Relaxed structures: Ti2O3

In Ti2O3, one O atom in 27 (site 1 of 2) was replaced by N or P. All runs used one cell of 45 atoms, in which the atoms and the lattice relaxed.

Ti2O3 (Immm), relaxed in r2SCAN:
{"group": "Immm", "cell": {"a": 2.961, "b": 3.946, "c": 8.991}, "sites": [["O", "2b", 0, 0.5, 0.5], ["O", "4j", 0, 0.5, 0.1829], ["Ti", "4i", 0, 0, 0.151]]}

Ti2O3 (Immm), relaxed in PBEsol:
{"group": "Immm", "cell": {"a": 2.921, "b": 3.955, "c": 8.894}, "sites": [["O", "2b", 0, 0.5, 0.5], ["O", "4j", 0, 0.5, 0.1792], ["Ti", "4i", 0, 0, 0.154]]}

Ti2O3 (Immm), relaxed in r2SCAN+D3(BJ):
{"group": "Immm", "cell": {"a": 2.949, "b": 3.94, "c": 8.936}, "sites": [["O", "2b", 0, 0.5, 0.5], ["O", "4j", 0, 0.5, 0.1816], ["Ti", "4i", 0, 0, 0.1515]]}

Ti2O3 (Immm), relaxed in HISS (doubtful: it relaxed to a cell whose proportions differ from the given one's by over 8%):
{"group": "Immm", "cell": {"a": 3.177, "b": 3.775, "c": 8.862}, "sites": [["O", "2b", 0, 0.5, 0.5], ["O", "4j", 0, 0.5, 0.1938], ["Ti", "4i", 0, 0, 0.1392]]}

Ti2O3 (Immm), relaxed in HSE06 (doubtful: it relaxed to a cell whose proportions differ from the given one's by over 8%):
{"group": "Immm", "cell": {"a": 3.183, "b": 3.778, "c": 8.919}, "sites": [["O", "2b", 0, 0.5, 0.5], ["O", "4j", 0, 0.5, 0.1938], ["Ti", "4i", 0, 0, 0.1395]]}

N substituting for O (site 1 of 2) in Ti2O3 (Immm), 1 in 27, relaxed in r2SCAN:
{"group": "Immm", "cell": {"a": 8.889, "b": 9.072, "c": 11.779}, "sites": [["N", "2b", 0, 0.5, 0.5], ["O", "4e", 0.1711, 0, 0], ["O", "4h", 0, 0.1802, 0.5], ["O", "4j", 0, 0.5, 0.1677], ["O", "8l", 0, 0.1838, 0.1659], ["O", "8m", 0.1679, 0, 0.3325], ["O", "8n", 0.166, 0.3161, 0], ["O", "16o", 0.1675, 0.3125, 0.3328], ["Ti", "4g", 0, 0.1465, 0], ["Ti", "8l", 0, 0.1489, 0.3331], ["Ti", "8n", 0.16, 0.3511, 0.5], ["Ti", "16o", 0.1662, 0.3502, 0.1658]]}

N substituting for O (site 1 of 2) in Ti2O3 (Immm), 1 in 27, relaxed in PBEsol:
{"group": "Immm", "cell": {"a": 8.755, "b": 8.962, "c": 11.834}, "sites": [["N", "2b", 0, 0.5, 0.5], ["O", "4e", 0.1683, 0, 0], ["O", "4h", 0, 0.1788, 0.5], ["O", "4j", 0, 0.5, 0.1677], ["O", "8l", 0, 0.1797, 0.1667], ["O", "8m", 0.1673, 0, 0.333], ["O", "8n", 0.166, 0.321, 0], ["O", "16o", 0.1681, 0.3168, 0.3329], ["Ti", "4g", 0, 0.1531, 0], ["Ti", "8l", 0, 0.1528, 0.3332], ["Ti", "8n", 0.1618, 0.3492, 0.5], ["Ti", "16o", 0.1659, 0.3469, 0.1658]]}

N substituting for O (site 1 of 2) in Ti2O3 (Immm), 1 in 27, relaxed in r2SCAN+D3(BJ):
{"group": "Immm", "cell": {"a": 8.849, "b": 9.013, "c": 11.768}, "sites": [["N", "2b", 0, 0.5, 0.5], ["O", "4e", 0.1707, 0, 0], ["O", "4h", 0, 0.179, 0.5], ["O", "4j", 0, 0.5, 0.1677], ["O", "8l", 0, 0.1825, 0.166], ["O", "8m", 0.1677, 0, 0.3326], ["O", "8n", 0.1661, 0.3175, 0], ["O", "16o", 0.1676, 0.314, 0.3328], ["Ti", "4g", 0, 0.1475, 0], ["Ti", "8l", 0, 0.1498, 0.3332], ["Ti", "8n", 0.1603, 0.3505, 0.5], ["Ti", "16o", 0.1662, 0.3496, 0.1659]]}

N substituting for O (site 1 of 2) in Ti2O3 (Immm), 1 in 27, relaxed in HSE06 (doubtful: the cells may differ in a second way, such as a distortion that only some of them made, so their differences needn't come from the stated change):
{"group": "Immm", "cell": {"a": 9.027, "b": 9.029, "c": 11.632}, "sites": [["N", "2d", 0, 0.5, 0], ["O", "4f", 0.1644, 0, 0.5], ["O", "4g", 0, 0.1766, 0], ["O", "4j", 0, 0.5, 0.3307], ["O", "8l", 0, 0.1561, 0.3291], ["O", "8m", 0.1979, 0, 0.1613], ["O", "8n", 0.186, 0.3242, 0.5], ["O", "16o", 0.1901, 0.3329, 0.1703], ["Ti", "4e", 0.1377, 0, 0], ["Ti", "8m", 0.1635, 0, 0.3357], ["Ti", "8n", 0.1514, 0.3501, 0], ["Ti", "16o", 0.1408, 0.328, 0.3362]]}

P substituting for O (site 1 of 2) in Ti2O3 (Immm), 1 in 27, relaxed in r2SCAN:
{"group": "Immm", "cell": {"a": 9.044, "b": 9.26, "c": 11.708}, "sites": [["O", "4e", 0.1589, 0, 0], ["O", "4h", 0, 0.1711, 0.5], ["O", "4j", 0, 0.5, 0.178], ["O", "8l", 0, 0.1909, 0.1677], ["O", "8m", 0.1706, 0, 0.3293], ["O", "8n", 0.1557, 0.3267, 0], ["O", "16o", 0.1696, 0.3016, 0.334], ["P", "2b", 0, 0.5, 0.5], ["Ti", "4g", 0, 0.1527, 0], ["Ti", "8l", 0, 0.143, 0.3357], ["Ti", "8n", 0.1854, 0.3418, 0.5], ["Ti", "16o", 0.1643, 0.3527, 0.1684]]}

P substituting for O (site 1 of 2) in Ti2O3 (Immm), 1 in 27, relaxed in PBEsol:
{"group": "Immm", "cell": {"a": 8.906, "b": 9.116, "c": 11.79}, "sites": [["O", "4e", 0.1597, 0, 0], ["O", "4h", 0, 0.1709, 0.5], ["O", "4j", 0, 0.5, 0.1766], ["O", "8l", 0, 0.1872, 0.1677], ["O", "8m", 0.1682, 0, 0.3306], ["O", "8n", 0.1562, 0.3318, 0], ["O", "16o", 0.1692, 0.308, 0.3332], ["P", "2b", 0, 0.5, 0.5], ["Ti", "4g", 0, 0.155, 0], ["Ti", "8l", 0, 0.1482, 0.3357], ["Ti", "8n", 0.1851, 0.3373, 0.5], ["Ti", "16o", 0.1656, 0.3495, 0.1672]]}

P substituting for O (site 1 of 2) in Ti2O3 (Immm), 1 in 27, relaxed in r2SCAN+D3(BJ):
{"group": "Immm", "cell": {"a": 9.002, "b": 9.192, "c": 11.705}, "sites": [["O", "4e", 0.1592, 0, 0], ["O", "4h", 0, 0.1707, 0.5], ["O", "4j", 0, 0.5, 0.1781], ["O", "8l", 0, 0.1892, 0.1677], ["O", "8m", 0.1704, 0, 0.3295], ["O", "8n", 0.1557, 0.3282, 0], ["O", "16o", 0.1696, 0.3034, 0.3338], ["P", "2b", 0, 0.5, 0.5], ["Ti", "4g", 0, 0.1534, 0], ["Ti", "8l", 0, 0.1438, 0.3355], ["Ti", "8n", 0.1851, 0.3407, 0.5], ["Ti", "16o", 0.1644, 0.352, 0.1683]]}

P substituting for O (site 1 of 2) in Ti2O3 (Immm), 1 in 27, relaxed in HSE06 (doubtful: the cells may differ in a second way, such as a distortion that only some of them made, so their differences needn't come from the stated change):
{"group": "Immm", "cell": {"a": 9.07, "b": 9.284, "c": 11.582}, "sites": [["O", "4e", 0.1535, 0, 0], ["O", "4h", 0, 0.1712, 0.5], ["O", "4j", 0, 0.5, 0.1826], ["O", "8l", 0, 0.1907, 0.1714], ["O", "8m", 0.177, 0, 0.3279], ["O", "8n", 0.1517, 0.3295, 0], ["O", "16o", 0.1723, 0.2952, 0.336], ["P", "2b", 0, 0.5, 0.5], ["Ti", "4g", 0, 0.1545, 0], ["Ti", "8l", 0, 0.1352, 0.3384], ["Ti", "8n", 0.1913, 0.3468, 0.5], ["Ti", "16o", 0.1575, 0.351, 0.1685]]}
